Relaxed structures: Al2AsSb

In Al2AsSb, one Sb atom in 13 was replaced by Sn, Te or Bi. All runs used one cell of 52 atoms, in which the atoms and the lattice relaxed.

Al2AsSb (R-3m), relaxed in r2SCAN:
{"group": "R-3m", "cell": {"a": 3.796, "c": 19.915}, "sites": [["Al", "6c", 0, 0, 0.2599], ["As", "3a", 0, 0, 0], ["Sb", "3b", 0, 0, 0.5]]}

Al2AsSb (R-3m), relaxed in PBEsol:
{"group": "R-3m", "cell": {"a": 3.766, "c": 19.949}, "sites": [["Al", "6c", 0, 0, 0.2601], ["As", "3a", 0, 0, 0], ["Sb", "3b", 0, 0, 0.5]]}

Al2AsSb (R-3m), relaxed in HSE06:
{"group": "R-3m", "cell": {"a": 3.78, "c": 19.925}, "sites": [["Al", "6c", 0, 0, 0.26], ["As", "3a", 0, 0, 0], ["Sb", "3b", 0, 0, 0.5]]}

Al2AsSb (R-3m), relaxed in HISS:
{"group": "R-3m", "cell": {"a": 3.77, "c": 19.837}, "sites": [["Al", "6c", 0, 0, 0.26], ["As", "3a", 0, 0, 0], ["Sb", "3b", 0, 0, 0.5]]}

Sn substituting for Sb in Al2AsSb (R-3m), 1 in 13, relaxed in r2SCAN:
{"group": "R-3", "cell": {"a": 13.681, "c": 19.967}, "sites": [["Al", "6c", 0, 0, 0.2403], ["Al", "18f", 0.0238, 0.5918, 0.9076], ["Al", "18f", 0.0259, 0.5904, 0.4251], ["Al", "18f", 0.0508, 0.1796, 0.0974], ["Al", "18f", 0.0534, 0.18, 0.5746], ["As", "3b", 0, 0, 0.5], ["As", "18f", 0.0257, 0.5895, 0.1653], ["As", "18f", 0.0516, 0.1812, 0.831], ["Sb", "18f", 0.0332, 0.5911, 0.6673], ["Sb", "18f", 0.0545, 0.1804, 0.3336], ["Sn", "3a", 0, 0, 0]]}

Sn substituting for Sb in Al2AsSb (R-3m), 1 in 13, relaxed in PBEsol:
{"group": "R-3", "cell": {"a": 13.567, "c": 20.008}, "sites": [["Al", "6c", 0, 0, 0.2394], ["Al", "18f", 0.023, 0.5921, 0.9075], ["Al", "18f", 0.0257, 0.5905, 0.4253], ["Al", "18f", 0.0505, 0.179, 0.0974], ["Al", "18f", 0.0537, 0.1802, 0.5742], ["As", "3b", 0, 0, 0.5], ["As", "18f", 0.0258, 0.5889, 0.165], ["As", "18f", 0.0517, 0.1818, 0.8312], ["Sb", "18f", 0.0323, 0.5907, 0.6673], ["Sb", "18f", 0.0546, 0.1799, 0.3332], ["Sn", "3a", 0, 0, 0]]}

Sn substituting for Sb in Al2AsSb (R-3m), 1 in 13, relaxed in HSE06:
{"group": "R-3", "cell": {"a": 13.62, "c": 19.974}, "sites": [["Al", "6c", 0, 0, 0.2394], ["Al", "18f", 0.023, 0.5927, 0.9076], ["Al", "18f", 0.0264, 0.5908, 0.4247], ["Al", "18f", 0.0506, 0.1802, 0.0985], ["Al", "18f", 0.0543, 0.1801, 0.5748], ["As", "3b", 0, 0, 0.5], ["As", "18f", 0.0259, 0.5893, 0.1645], ["As", "18f", 0.0517, 0.1819, 0.8309], ["Sb", "18f", 0.0348, 0.5914, 0.6675], ["Sb", "18f", 0.0558, 0.1804, 0.3337], ["Sn", "3a", 0, 0, 0]]}

Te substituting for Sb in Al2AsSb (R-3m), 1 in 13, relaxed in r2SCAN:
{"group": "R-3", "cell": {"a": 13.734, "c": 19.832}, "sites": [["Al", "6c", 0, 0, 0.2608], ["Al", "18f", 0.0269, 0.4376, 0.9269], ["Al", "18f", 0.0271, 0.4375, 0.4063], ["Al", "18f", 0.051, 0.8716, 0.0736], ["Al", "18f", 0.0528, 0.8695, 0.5916], ["As", "3a", 0, 0, 0], ["As", "18f", 0.0265, 0.4363, 0.6668], ["As", "18f", 0.051, 0.8727, 0.3361], ["Sb", "18f", 0.0228, 0.4327, 0.166], ["Sb", "18f", 0.0505, 0.8717, 0.8328], ["Te", "3b", 0, 0, 0.5]]}

Te substituting for Sb in Al2AsSb (R-3m), 1 in 13, relaxed in PBEsol:
{"group": "R-3", "cell": {"a": 13.612, "c": 19.888}, "sites": [["Al", "6c", 0, 0, 0.2396], ["Al", "18f", 0.0267, 0.5892, 0.4276], ["Al", "18f", 0.0275, 0.5894, 0.9058], ["Al", "18f", 0.0509, 0.1792, 0.5732], ["Al", "18f", 0.0529, 0.1832, 0.0916], ["As", "3b", 0, 0, 0.5], ["As", "18f", 0.0266, 0.5906, 0.1669], ["As", "18f", 0.0509, 0.1778, 0.836], ["Sb", "18f", 0.0223, 0.5898, 0.6661], ["Sb", "18f", 0.05, 0.1793, 0.333], ["Te", "3a", 0, 0, 0]]}

Te substituting for Sb in Al2AsSb (R-3m), 1 in 13, relaxed in HSE06:
{"group": "R-3", "cell": {"a": 13.674, "c": 19.835}, "sites": [["Al", "6c", 0, 0, 0.2388], ["Al", "18f", 0.0275, 0.589, 0.4273], ["Al", "18f", 0.0278, 0.5896, 0.9057], ["Al", "18f", 0.051, 0.1797, 0.5732], ["Al", "18f", 0.053, 0.1835, 0.0909], ["As", "3b", 0, 0, 0.5], ["As", "18f", 0.0265, 0.5904, 0.167], ["As", "18f", 0.0509, 0.178, 0.8369], ["Sb", "18f", 0.022, 0.5905, 0.6659], ["Sb", "18f", 0.0503, 0.1786, 0.3327], ["Te", "3a", 0, 0, 0]]}

Bi substituting for Sb in Al2AsSb (R-3m), 1 in 13, relaxed in r2SCAN:
{"group": "R-3", "cell": {"a": 13.708, "c": 19.949}, "sites": [["Al", "6c", 0, 0, 0.2405], ["Al", "18f", 0.0246, 0.5905, 0.9076], ["Al", "18f", 0.0251, 0.5894, 0.4257], ["Al", "18f", 0.0522, 0.1837, 0.0973], ["Al", "18f", 0.0527, 0.1788, 0.5746], ["As", "3b", 0, 0, 0.5], ["As", "18f", 0.027, 0.5908, 0.1654], ["As", "18f", 0.0514, 0.1802, 0.8321], ["Bi", "3a", 0, 0, 0], ["Sb", "18f", 0.0293, 0.5903, 0.667], ["Sb", "18f", 0.0525, 0.18, 0.3332]]}

Bi substituting for Sb in Al2AsSb (R-3m), 1 in 13, relaxed in PBEsol:
{"group": "R-3", "cell": {"a": 13.591, "c": 19.996}, "sites": [["Al", "6c", 0, 0, 0.2397], ["Al", "18f", 0.0242, 0.591, 0.9073], ["Al", "18f", 0.0254, 0.5893, 0.4258], ["Al", "18f", 0.052, 0.1838, 0.0973], ["Al", "18f", 0.0535, 0.179, 0.5744], ["As", "3b", 0, 0, 0.5], ["As", "18f", 0.0274, 0.5907, 0.1648], ["As", "18f", 0.0514, 0.1805, 0.8324], ["Bi", "3a", 0, 0, 0], ["Sb", "18f", 0.0291, 0.5905, 0.6671], ["Sb", "18f", 0.053, 0.1799, 0.333]]}

Bi substituting for Sb in Al2AsSb (R-3m), 1 in 13, relaxed in HSE06:
{"group": "R-3", "cell": {"a": 13.645, "c": 19.961}, "sites": [["Al", "6c", 0, 0, 0.2598], ["Al", "18f", 0.0242, 0.4332, 0.4076], ["Al", "18f", 0.0253, 0.4357, 0.9256], ["Al", "18f", 0.052, 0.8681, 0.5979], ["Al", "18f", 0.0533, 0.8745, 0.0748], ["As", "3a", 0, 0, 0], ["As", "18f", 0.0273, 0.4364, 0.6649], ["As", "18f", 0.0514, 0.871, 0.332], ["Bi", "3b", 0, 0, 0.5], ["Sb", "18f", 0.0304, 0.4398, 0.1672], ["Sb", "18f", 0.0529, 0.8728, 0.8332]]}

Bi substituting for Sb in Al2AsSb (R-3m), 1 in 13, relaxed in HISS:
{"group": "R-3", "cell": {"a": 13.616, "c": 19.867}, "sites": [["Al", "6c", 0, 0, 0.2597], ["Al", "18f", 0.0243, 0.4336, 0.4077], ["Al", "18f", 0.0253, 0.4357, 0.9255], ["Al", "18f", 0.0521, 0.868, 0.5982], ["Al", "18f", 0.0533, 0.8746, 0.0749], ["As", "3a", 0, 0, 0], ["As", "18f", 0.0272, 0.4361, 0.665], ["As", "18f", 0.0514, 0.871, 0.3318], ["Bi", "3b", 0, 0, 0.5], ["Sb", "18f", 0.0312, 0.4401, 0.1672], ["Sb", "18f", 0.053, 0.8728, 0.8334]]}
